Relaxed structures: MgGa2O4

In MgGa2O4, every Ga atom was replaced by Sc or In. Each began in the structure of MgGa2O4, and the atoms and the lattice relaxed within its symmetry.

MgGa2O4 (R3m), relaxed in SCAN+rVV10 (VASP):
{"group": "R3m", "cell": {"a": 5.872, "c": 14.318}, "sites": [["Ga", "3a", 0, 0, 0.6182], ["Ga", "9b", 0.1706, 0.3412, 0.83], ["Mg", "3a", 0, 0, 0.3767], ["Mg", "3a", 0, 0, 0.9999], ["O", "3a", 0, 0, 0.2402], ["O", "3a", 0, 0, 0.7531], ["O", "9b", 0.0238, 0.5119, 0.7553], ["O", "9b", 0.1757, 0.3515, 0.5764]]}

MgSc2O4 (R3m), relaxed in r2SCAN (our DFT code):
{"group": "R3m", "cell": {"a": 6.206, "c": 14.917}, "sites": [["Mg", "3a", 0, 0, 0.3751], ["Mg", "3a", 0, 0, 0.999], ["O", "3a", 0, 0, 0.24], ["O", "3a", 0, 0, 0.7552], ["O", "9b", 0.0215, 0.5107, 0.7524], ["O", "9b", 0.1778, 0.3555, 0.5788], ["Sc", "3a", 0, 0, 0.6199], ["Sc", "9b", 0.1691, 0.3381, 0.8302]]}

MgSc2O4 (R3m), relaxed in PBEsol (our DFT code):
{"group": "R3m", "cell": {"a": 6.188, "c": 14.879}, "sites": [["Mg", "3a", 0, 0, 0.3752], ["Mg", "3a", 0, 0, 0.999], ["O", "3a", 0, 0, 0.2397], ["O", "3a", 0, 0, 0.7551], ["O", "9b", 0.0218, 0.5109, 0.7527], ["O", "9b", 0.1774, 0.3549, 0.5786], ["Sc", "3a", 0, 0, 0.6199], ["Sc", "9b", 0.1691, 0.3382, 0.8302]]}

MgSc2O4 (R3m), relaxed in SCAN+rVV10 (VASP):
{"group": "R3m", "cell": {"a": 6.198, "c": 14.859}, "sites": [["Mg", "3a", 0, 0, 0.375], ["Mg", "3a", 0, 0, 0.999], ["O", "3a", 0, 0, 0.2405], ["O", "3a", 0, 0, 0.7553], ["O", "9b", 0.0207, 0.5103, 0.7519], ["O", "9b", 0.1784, 0.3569, 0.5791], ["Sc", "3a", 0, 0, 0.6197], ["Sc", "9b", 0.169, 0.338, 0.8303]]}

MgIn2O4 (R3m), relaxed in r2SCAN (our DFT code):
{"group": "R3m", "cell": {"a": 6.347, "c": 15.232}, "sites": [["In", "3a", 0, 0, 0.6186], ["In", "9b", 0.1692, 0.3385, 0.8303], ["Mg", "3a", 0, 0, 0.0003], ["Mg", "3a", 0, 0, 0.3755], ["O", "3a", 0, 0, 0.2437], ["O", "3a", 0, 0, 0.7552], ["O", "9b", 0.0186, 0.5093, 0.7492], ["O", "9b", 0.1813, 0.3625, 0.5804]]}

MgIn2O4 (R3m), relaxed in PBEsol (our DFT code):
{"group": "R3m", "cell": {"a": 6.35, "c": 15.239}, "sites": [["In", "3a", 0, 0, 0.6182], ["In", "9b", 0.1694, 0.3387, 0.8303], ["Mg", "3a", 0, 0, 0.0005], ["Mg", "3a", 0, 0, 0.3758], ["O", "3a", 0, 0, 0.2438], ["O", "3a", 0, 0, 0.755], ["O", "9b", 0.0188, 0.5094, 0.7491], ["O", "9b", 0.1814, 0.3629, 0.5806]]}

MgIn2O4 (R3m), relaxed in SCAN+rVV10 (VASP):
{"group": "R3m", "cell": {"a": 6.329, "c": 15.175}, "sites": [["In", "3a", 0, 0, 0.6192], ["In", "9b", 0.1694, 0.3388, 0.8303], ["Mg", "3a", 0, 0, 0.0001], ["Mg", "3a", 0, 0, 0.3754], ["O", "3a", 0, 0, 0.244], ["O", "3a", 0, 0, 0.7556], ["O", "9b", 0.018, 0.509, 0.7485], ["O", "9b", 0.1814, 0.3629, 0.5808]]}

MgSc2O4 (R3m), held on the lattice of MgGa2O4, relaxed in r2SCAN (our DFT code):
{"group": "R3m", "cell": {"a": 5.88, "c": 14.365}, "sites": [["Mg", "3a", 0, 0, 0.3736], ["Mg", "3a", 0, 0, 0.9995], ["O", "3a", 0, 0, 0.2422], ["O", "3a", 0, 0, 0.755], ["O", "9b", 0.0171, 0.5086, 0.7498], ["O", "9b", 0.1793, 0.3587, 0.5805], ["Sc", "3a", 0, 0, 0.621], ["Sc", "9b", 0.1686, 0.3372, 0.8303]]}

MgSc2O4 (R3m), held on the lattice of MgGa2O4, relaxed in PBEsol (our DFT code):
{"group": "R3m", "cell": {"a": 5.895, "c": 14.396}, "sites": [["Mg", "3a", 0, 0, 0.3737], ["Mg", "3a", 0, 0, 0.9995], ["O", "3a", 0, 0, 0.2416], ["O", "3a", 0, 0, 0.755], ["O", "9b", 0.0178, 0.5089, 0.7504], ["O", "9b", 0.179, 0.3579, 0.5802], ["Sc", "3a", 0, 0, 0.6209], ["Sc", "9b", 0.1686, 0.3372, 0.8303]]}

MgSc2O4 (R3m), held on the lattice of MgGa2O4, relaxed in SCAN+rVV10 (VASP):
{"group": "R3m", "cell": {"a": 5.872, "c": 14.32}, "sites": [["Mg", "3a", 0, 0, 0.3737], ["Mg", "3a", 0, 0, 0.9995], ["O", "3a", 0, 0, 0.2426], ["O", "3a", 0, 0, 0.755], ["O", "9b", 0.0167, 0.5083, 0.7492], ["O", "9b", 0.1798, 0.3596, 0.5809], ["Sc", "3a", 0, 0, 0.6208], ["Sc", "9b", 0.1686, 0.3371, 0.8304]]}
